Tetragonal BeMgSn2As4 from first principles

This crystal was built from BeZnGe2As4 (I-42m) by replacing Zn by Mg, then replacing Ge by Sn.

Our DFT code relaxed the cell in r2SCAN, with our DFT code's soft PAW datasets, plane waves to 500 eV, Gaussian smearing of 0.02 eV. A copy was also relaxed with the hybrid HSE06 (VASP), PBEsol (our DFT code) and r2SCAN+SOC (our DFT code).

Computing times, on virtual CPUs of a shared AMD EPYC server
Method | k-points | One run
r2SCAN (our DFT code) | 6×6×6 | 69 s on 1 CPU
r2SCAN (VASP) | 6×6×6 | not given
PBEsol (our DFT code) | 6×6×6 | 50 s on 1 CPU
r2SCAN+SOC (our DFT code) | 6×6×6 | 96 s on 2 CPUs
r2SCAN0 (our DFT code) | 3×3×3 | 1.8 min on 1 CPU
HSE06 (VASP) | 3×3×3 | not given
One run is the wall time to compute the 8-atom cell from scratch, at fixed geometry with those k-points, plus any analysis of its bands, orbitals and charges, which differs between methods. Semilocal runs correct the energies, forces and stresses of r2SCAN0 (our DFT code) and HSE06 (VASP) for a coarse k-mesh, and a single run's time leaves them out.

The HSE06 k-mesh is coarse, which can put its gap about 0.1 eV off.

data_BeMgSn2As4
_symmetry_space_group_name_H-M 'I-42m'
_symmetry_Int_Tables_number 121
_cell_length_a 5.895
_cell_length_b 5.895
_cell_length_c 11.387
_cell_angle_alpha 90
_cell_angle_beta 90
_cell_angle_gamma 90
loop_
_atom_site_label
_atom_site_fract_x
_atom_site_fract_y
_atom_site_fract_z
Be1 0 0 0
Mg1 0 0 0.5
Sn1 0 0.5 0.25
As1 0.2724 0.2724 0.3901

Mg has 4 As at 2.59 Å; Be has 4 As at 2.27 Å; Sn has 4 As at 2.63 Å.

Property | r2SCAN | HSE06 | PBEsol | r2SCAN+SOC
Band gap (eV) | 0.51 | 0.87 | 0.14 | 0.41
Formation energy (eV/atom) | −0.324 | −0.322 | −0.205 | −0.324
Volume per atom (Å³) | 24.73 | 24.58 | 24.46 | 24.72
Bulk modulus (GPa) | n/a | n/a | 59 | n/a
Harmonic-mean hole mass (m_e) | 0.14 | 0.17 | n/a | 0.12
Shear modulus (GPa) | n/a | n/a | 30 | n/a

In r2SCAN the gap is nearly direct; the valence edge is mainly As p; the conduction edge is mainly As p and Sn s. r2SCAN0 typically makes a semiconductor's gap 0.7 eV too wide. The hybrid r2SCAN0 in our DFT code disagrees on the band gap, giving 1.76 eV.

At 0 K, r2SCAN finds no imaginary vibration at the zone centre.